Relaxed structures: CaAu2In

In CaAu2In, every Au atom was replaced by Li, Cu or Zn. Each began in the structure of CaAu2In, and the atoms and the lattice relaxed within its symmetry.

CaAu2In (Fm-3m), relaxed in WC (GPAW):
{"group": "Fm-3m", "cell": {"a": 6.928}, "sites": [["Au", "8c", 0.25, 0.25, 0.25], ["Ca", "4a", 0, 0, 0], ["In", "4b", 0, 0, 0.5]]}

CaAu2In (Fm-3m), relaxed in rSCAN (GPAW):
{"group": "Fm-3m", "cell": {"a": 6.991}, "sites": [["Au", "8c", 0.25, 0.25, 0.25], ["Ca", "4a", 0, 0, 0], ["In", "4b", 0, 0, 0.5]]}

CaLi2In (Fm-3m), relaxed in r2SCAN (our DFT code):
{"group": "Fm-3m", "cell": {"a": 7.068}, "sites": [["Ca", "4a", 0, 0, 0], ["In", "4b", 0, 0, 0.5], ["Li", "8c", 0.25, 0.25, 0.25]]}

CaLi2In (Fm-3m), relaxed in PBEsol (our DFT code):
{"group": "Fm-3m", "cell": {"a": 6.996}, "sites": [["Ca", "4a", 0, 0, 0], ["In", "4b", 0, 0, 0.5], ["Li", "8c", 0.25, 0.25, 0.25]]}

CaLi2In (Fm-3m), relaxed in WC (GPAW):
{"group": "Fm-3m", "cell": {"a": 7.014}, "sites": [["Ca", "4a", 0, 0, 0], ["In", "4b", 0, 0, 0.5], ["Li", "8c", 0.25, 0.25, 0.25]]}

CaLi2In (Fm-3m), relaxed in rSCAN (GPAW):
{"group": "Fm-3m", "cell": {"a": 7.067}, "sites": [["Ca", "4a", 0, 0, 0], ["In", "4b", 0, 0, 0.5], ["Li", "8c", 0.25, 0.25, 0.25]]}

CaLi2In (Fm-3m), relaxed in r2SCAN-L (VASP):
{"group": "Fm-3m", "cell": {"a": 7.032}, "sites": [["Ca", "4a", 0, 0, 0], ["In", "4b", 0, 0, 0.5], ["Li", "8c", 0.25, 0.25, 0.25]]}

CaCu2In (Fm-3m), unstable to distortion according to a learned potential, relaxed in WC (GPAW):
{"group": "Fm-3m", "cell": {"a": 6.59}, "sites": [["Ca", "4a", 0, 0, 0], ["Cu", "8c", 0.25, 0.25, 0.25], ["In", "4b", 0, 0, 0.5]]}

CaCu2In (Fm-3m), unstable to distortion according to a learned potential, relaxed in rSCAN (GPAW):
{"group": "Fm-3m", "cell": {"a": 6.645}, "sites": [["Ca", "4a", 0, 0, 0], ["Cu", "8c", 0.25, 0.25, 0.25], ["In", "4b", 0, 0, 0.5]]}

CaZn2In (Fm-3m), relaxed in PBEsol (our DFT code):
{"group": "Fm-3m", "cell": {"a": 6.807}, "sites": [["Ca", "4a", 0, 0, 0], ["In", "4b", 0, 0, 0.5], ["Zn", "8c", 0.25, 0.25, 0.25]]}

CaZn2In (Fm-3m), relaxed in WC (GPAW):
{"group": "Fm-3m", "cell": {"a": 6.819}, "sites": [["Ca", "4a", 0, 0, 0], ["In", "4b", 0, 0, 0.5], ["Zn", "8c", 0.25, 0.25, 0.25]]}

CaZn2In (Fm-3m), relaxed in rSCAN (GPAW):
{"group": "Fm-3m", "cell": {"a": 6.869}, "sites": [["Ca", "4a", 0, 0, 0], ["In", "4b", 0, 0, 0.5], ["Zn", "8c", 0.25, 0.25, 0.25]]}

CaZn2In (Fm-3m), relaxed in r2SCAN-L (VASP):
{"group": "Fm-3m", "cell": {"a": 6.902}, "sites": [["Ca", "4a", 0, 0, 0], ["In", "4b", 0, 0, 0.5], ["Zn", "8c", 0.25, 0.25, 0.25]]}

CaLi2In (Fm-3m), held on the lattice of CaAu2In, relaxed in r2SCAN (our DFT code):
{"group": "Fm-3m", "cell": {"a": 6.984}, "sites": [["Ca", "4a", 0, 0, 0], ["In", "4b", 0, 0, 0.5], ["Li", "8c", 0.25, 0.25, 0.25]]}

CaLi2In (Fm-3m), held on the lattice of CaAu2In, relaxed in PBEsol (our DFT code):
{"group": "Fm-3m", "cell": {"a": 6.912}, "sites": [["Ca", "4a", 0, 0, 0], ["In", "4b", 0, 0, 0.5], ["Li", "8c", 0.25, 0.25, 0.25]]}

CaLi2In (Fm-3m), held on the lattice of CaAu2In, relaxed in WC (GPAW):
{"group": "Fm-3m", "cell": {"a": 6.928}, "sites": [["Ca", "4a", 0, 0, 0], ["In", "4b", 0, 0, 0.5], ["Li", "8c", 0.25, 0.25, 0.25]]}

CaLi2In (Fm-3m), held on the lattice of CaAu2In, relaxed in rSCAN (GPAW):
{"group": "Fm-3m", "cell": {"a": 6.991}, "sites": [["Ca", "4a", 0, 0, 0], ["In", "4b", 0, 0, 0.5], ["Li", "8c", 0.25, 0.25, 0.25]]}

CaLi2In (Fm-3m), held on the lattice of CaAu2In, relaxed in r2SCAN-L (VASP):
{"group": "Fm-3m", "cell": {"a": 7.04}, "sites": [["Ca", "4a", 0, 0, 0], ["In", "4b", 0, 0, 0.5], ["Li", "8c", 0.25, 0.25, 0.25]]}
